Relaxed structures: LiBiHfTiO6

Hydrostatic pressure was applied to LiBiHfTiO6. The atoms and the lattice relaxed at each pressure.

LiBiHfTiO6 (F-43m), unstable to distortion according to a learned potential, relaxed in r2SCAN (VASP):
{"group": "F-43m", "cell": {"a": 7.917}, "sites": [["Bi", "4c", 0.25, 0.25, 0.25], ["Hf", "4a", 0, 0, 0], ["Li", "4d", 0.25, 0.25, 0.75], ["O", "24f", 0, 0, 0.2563], ["Ti", "4b", 0, 0, 0.5]]}

LiBiHfTiO6 (F-43m), at 3 GPa, relaxed in r2SCAN (VASP):
{"group": "F-43m", "cell": {"a": 7.877}, "sites": [["Bi", "4c", 0.25, 0.25, 0.25], ["Hf", "4a", 0, 0, 0], ["Li", "4d", 0.25, 0.25, 0.75], ["O", "24f", 0, 0, 0.2563], ["Ti", "4b", 0, 0, 0.5]]}

LiBiHfTiO6 (F-43m), at 3 GPa, relaxed in PBEsol (Quantum ESPRESSO):
{"group": "F-43m", "cell": {"a": 7.851}, "sites": [["Bi", "4c", 0.25, 0.25, 0.25], ["Hf", "4a", 0, 0, 0], ["Li", "4d", 0.25, 0.25, 0.75], ["O", "24f", 0, 0, 0.2567], ["Ti", "4b", 0, 0, 0.5]]}

LiBiHfTiO6 (F-43m), at 6 GPa, relaxed in r2SCAN (VASP):
{"group": "F-43m", "cell": {"a": 7.839}, "sites": [["Bi", "4c", 0.25, 0.25, 0.25], ["Hf", "4a", 0, 0, 0], ["Li", "4d", 0.25, 0.25, 0.75], ["O", "24f", 0, 0, 0.2564], ["Ti", "4b", 0, 0, 0.5]]}

LiBiHfTiO6 (F-43m), at 6 GPa, relaxed in PBEsol (Quantum ESPRESSO):
{"group": "F-43m", "cell": {"a": 7.813}, "sites": [["Bi", "4c", 0.25, 0.25, 0.25], ["Hf", "4a", 0, 0, 0], ["Li", "4d", 0.25, 0.25, 0.75], ["O", "24f", 0, 0, 0.2568], ["Ti", "4b", 0, 0, 0.5]]}

LiBiHfTiO6 (F-43m), at 9 GPa, relaxed in r2SCAN (VASP):
{"group": "F-43m", "cell": {"a": 7.804}, "sites": [["Bi", "4c", 0.25, 0.25, 0.25], ["Hf", "4a", 0, 0, 0], ["Li", "4d", 0.25, 0.25, 0.75], ["O", "24f", 0, 0, 0.2564], ["Ti", "4b", 0, 0, 0.5]]}

LiBiHfTiO6 (F-43m), at 9 GPa, relaxed in PBEsol (Quantum ESPRESSO):
{"group": "F-43m", "cell": {"a": 7.777}, "sites": [["Bi", "4c", 0.25, 0.25, 0.25], ["Hf", "4a", 0, 0, 0], ["Li", "4d", 0.25, 0.25, 0.75], ["O", "24f", 0, 0, 0.2568], ["Ti", "4b", 0, 0, 0.5]]}

LiBiHfTiO6 (F-43m), at 12 GPa, relaxed in r2SCAN (VASP):
{"group": "F-43m", "cell": {"a": 7.771}, "sites": [["Bi", "4c", 0.25, 0.25, 0.25], ["Hf", "4a", 0, 0, 0], ["Li", "4d", 0.25, 0.25, 0.75], ["O", "24f", 0, 0, 0.2565], ["Ti", "4b", 0, 0, 0.5]]}

LiBiHfTiO6 (F-43m), at 12 GPa, relaxed in PBEsol (Quantum ESPRESSO):
{"group": "F-43m", "cell": {"a": 7.744}, "sites": [["Bi", "4c", 0.25, 0.25, 0.25], ["Hf", "4a", 0, 0, 0], ["Li", "4d", 0.25, 0.25, 0.75], ["O", "24f", 0, 0, 0.2568], ["Ti", "4b", 0, 0, 0.5]]}
